Relaxed structures: PtNiCu2

In PtNiCu2, every Pt atom was replaced by Ru or Ir. Each began in the structure of PtNiCu2, and the atoms and the lattice relaxed within its symmetry.

PtNiCu2 (Pmm2), spin-polarized, relaxed in PBE (VASP):
{"group": "Pmm2", "cell": {"a": 2.661, "b": 3.653, "c": 5.239}, "sites": [["Cu", "1a", 0, 0, 0.0112], ["Cu", "1d", 0.5, 0.5, 0.2498], ["Ni", "1a", 0, 0, 0.4941], ["Pt", "1d", 0.5, 0.5, 0.7448]]}
